TaCr6Sn2Ge4 (P6/mmm)

The starting structure is that of HfMn6Ge6 (P6/mmm), with Mn replaced by Cr, the Ge on one of its sites replaced by Sn, and Hf replaced by Ta.

VASP relaxed the atoms and the lattice in PBE, with PBE PAW potentials (Cr_pv, Ge_d, Sn_d, Ta_pv), a 520 eV cutoff, Gaussian smearing of 0.1 eV and 6×6×3 k-points along the computed cell's own vectors. The spins are collinear and spin–orbit coupling is left out, so no moment has an orbital part. An atom's moment is the part within a sphere round it, so the atoms' moments needn't add up to the cell's. In a test, a search of spin orders like the one below ended with antiparallel spins for three in four known antiferromagnets, and with parallel ones for seven in eight ferromagnets.

Computing times, on virtual CPUs of a shared server
Method | k-points | Work | Runs | Total CPU time
PBE (VASP) | 6×6×3 | 1 cell of 13 atoms, relaxed | 7 | 5.1 h
A total includes any relaxation, mostly from another method's geometry, and further runs for band edges, spin states, other properties or references, whose cells and meshes can differ.

The PBE formation energy is against the pure elements, each relaxed by the same method, and has no fitted corrections. In a test on known compounds, such values lay typically 0.05 eV per atom from measured enthalpies, and over 0.18 in one case of ten.

The crystal is hexagonal (P6/mmm). Its 13-atom cell in fractional coordinates:
a, b, c = 5.063, 5.063, 8.784 Å; α, β, γ = 90°, 90°, 120°
Cr 0 0.5 0.7656
Cr 0 0.5 0.2344
Cr 0.5 0.5 0.2344
Cr 0.5 0 0.2344
Cr 0.5 0.5 0.7656
Cr 0.5 0 0.7656
Ge 0 0 0.6949
Ge 0.3333 0.6667 0
Ge 0 0 0.3051
Ge 0.6667 0.3333 0
Sn 0.6667 0.3333 0.5
Sn 0.3333 0.6667 0.5
Ta 0 0 0

Spin moments in μB, in the same order of atoms:
PBE: 0.00 0.00 0.00 0.00 0.00 0.00 0.00 0.00 0.00 0.00 0.00 0.00 0.00

Property | Method and value
Net spin moment of the 13-atom cell | PBE gives 0.01 μB
Formation energy | PBE gives 0.056 eV/atom
Volume | PBE gives 15.00 Å³ per atom

In PBE the state given has no atom with a moment of 0.1 μB or more, and no gap or one of under 0.1 eV. Its spins started with sizes of 3 μB on Cr. The crystal was first relaxed from a start with parallel spins, and two other patterns of signs were then tried at that geometry. The first state is the one given. The nearest other had antiparallel spins that cancel, and lay within 1 meV per atom of Cr of it, above or below. So small a difference leaves the true order open. The relaxation kept the symmetry of the atoms and their starting spins. Any distortions of under 0.02 Å were then averaged out.

As the formation energy is positive, the crystal is unstable against its elements in this method.